Relaxed structures: Rb2PtCl6

In Rb2PtCl6, a fraction x of the Rb atoms was replaced by Cs. Every composition used one cell of 9 atoms with 2 of these sites, and the atoms and the lattice relaxed.

Rb2PtCl6 (Fm-3m), relaxed in PBE (VASP):
{"group": "Fm-3m", "cell": {"a": 10.217}, "sites": [["Cl", "24e", 0, 0, 0.2297], ["Pt", "4a", 0, 0, 0], ["Rb", "8c", 0.25, 0.25, 0.25]]}

Cs2PtCl6 (Fm-3m), relaxed in PBE (VASP):
{"group": "Fm-3m", "cell": {"a": 10.572}, "sites": [["Cl", "24e", 0, 0, 0.2223], ["Cs", "8c", 0.25, 0.25, 0.25], ["Pt", "4a", 0, 0, 0]]}
